Relaxed structures: NiCuAl

The amount of Cd in NiCuAl was varied, by putting it in place of one Cu atom in cells of 27 and 12 atoms. In each cell the atoms and the lattice relaxed.

Cd substituting for Cu in NiCuAl (P3m1), 11.1% Cd, relaxed in PBE (VASP):
{"group": "R3m", "cell": {"a": 8.12, "c": 18.331}, "sites": [["Al", "9b", 0.2217, 0.4434, 0.7815], ["Al", "9b", 0.2222, 0.1111, 0.7834], ["Al", "9b", 0.2222, 0.4444, 0.1161], ["Cd", "3a", 0, 0, 0.9898], ["Cu", "3a", 0, 0, 0.3326], ["Cu", "3a", 0, 0, 0.6672], ["Cu", "18c", 0.0009, 0.3423, 0.9994], ["Ni", "9b", 0.0928, 0.5464, 0.5504], ["Ni", "9b", 0.1103, 0.2205, 0.2193], ["Ni", "9b", 0.1103, 0.2206, 0.5542]]}

Cd substituting for Cu in NiCuAl (P3m1), 11.1% Cd, relaxed in LDA (CP2K):
{"group": "R3m", "cell": {"a": 7.902, "c": 17.891}, "sites": [["Al", "9b", 0.2215, 0.4431, 0.7816], ["Al", "9b", 0.2222, 0.1111, 0.4491], ["Al", "9b", 0.2222, 0.4444, 0.4497], ["Cd", "3a", 0, 0, 0.9906], ["Cu", "3a", 0, 0, 0.3324], ["Cu", "3a", 0, 0, 0.6669], ["Cu", "18c", 0.0005, 0.3417, 0.9992], ["Ni", "9b", 0.0937, 0.5469, 0.5508], ["Ni", "9b", 0.1102, 0.2204, 0.5542], ["Ni", "9b", 0.1104, 0.2208, 0.2195]]}

Cd substituting for Cu in NiCuAl (P3m1), 25% Cd, relaxed in PBE (VASP):
{"group": "P3m1", "cell": {"a": 5.473, "c": 6.193}, "sites": [["Al", "1b", "1/3", "2/3", 0.6612], ["Al", "3d", 0.3388, 0.1694, 0.6936], ["Cd", "1a", 0, 0, 0.3073], ["Cu", "3d", 0.5012, 0.0025, 0.3332], ["Ni", "1c", "2/3", "1/3", 0.0022], ["Ni", "3d", 0.1783, 0.3566, 0.983]]}

Cd substituting for Cu in NiCuAl (P3m1), 25% Cd, relaxed in PBEsol (GPAW):
{"group": "P3m1", "cell": {"a": 5.394, "c": 6.113}, "sites": [["Al", "1b", "1/3", "2/3", 0.6613], ["Al", "3d", 0.3382, 0.1691, 0.6925], ["Cd", "1a", 0, 0, 0.3079], ["Cu", "3d", 0.5012, 0.0023, 0.3315], ["Ni", "1c", "2/3", "1/3", 0.003], ["Ni", "3d", 0.1778, 0.3555, 0.9853]]}

Cd substituting for Cu in NiCuAl (P3m1), 25% Cd, relaxed in LDA (CP2K):
{"group": "P3m1", "cell": {"a": 5.327, "c": 6.039}, "sites": [["Al", "1b", "1/3", "2/3", 0.6608], ["Al", "3d", 0.3388, 0.1694, 0.6933], ["Cd", "1a", 0, 0, 0.3084], ["Cu", "3d", 0.5013, 0.0026, 0.3321], ["Ni", "1c", "2/3", "1/3", 0.0024], ["Ni", "3d", 0.1782, 0.3564, 0.9841]]}
